Crystal record: MnCuF4 (Cmmm)

MnCuF4 was derived from MnNiF4 (Cmmm; itself made from NiF2 by substitution) by replacing Ni by Cu.

Structure relaxed by PBEsol in the program VASP. Relaxed separately: the machine-learned potential CHGNet 0.3.0.

Computing times, on virtual CPUs of a shared server
Method | k-points | One run
PBEsol (VASP) | 8×8×12 | 1.9 min on 6 CPUs
CHGNet 0.3.0 | n/a | under 1 s on 1 CPU
One run is the wall time to compute the 6-atom cell from scratch, at fixed geometry with those k-points, plus any analysis of its bands, orbitals and charges, which differs between methods.

A machine-learned potential finds that this structure, once disturbed, distorts and gains at least 11 meV per atom. PBEsol often misses the gap of magnetic compounds like this one. The formation energy's elemental references include antiferromagnetic fcc Mn. The density of states is a broadened average over interpolated bands, and can be 20% or more from the value at the Fermi level itself. Bulk MnCuF4 was computed with one antiparallel order, which can lower its symmetry. At its relaxed geometry under PBEsol, the parallel order ends within 15 meV per magnetic atom, so the true order is left open.

data_MnCuF4
_symmetry_space_group_name_H-M 'Cmmm'
_symmetry_Int_Tables_number 65
_cell_length_a 6.631
_cell_length_b 6.682
_cell_length_c 3.202
_cell_angle_alpha 90
_cell_angle_beta 90
_cell_angle_gamma 90
loop_
_atom_site_label
_atom_site_fract_x
_atom_site_fract_y
_atom_site_fract_z
F1 0 0.3021 0
F2 0.2079 0 0.5
Mn1 0 0.5 0.5
Cu1 0 0 0

Formation energy (eV/atom): PBEsol gives −1.936
Spin moment per atom (μB): PBEsol gives 0.67
Volume per atom (Å³): PBEsol gives 11.82, CHGNet 0.3.0 gives 12.57
Density of states at E_F (states/eV per atom): PBEsol gives 0.46

It has no band gap in PBEsol, and the states at the Fermi level are mainly Cu d and Mn d.

At 0 K, CHGNet 0.3.0 finds it unstable, with imaginary vibration at the zone centre (down to 235i cm⁻¹).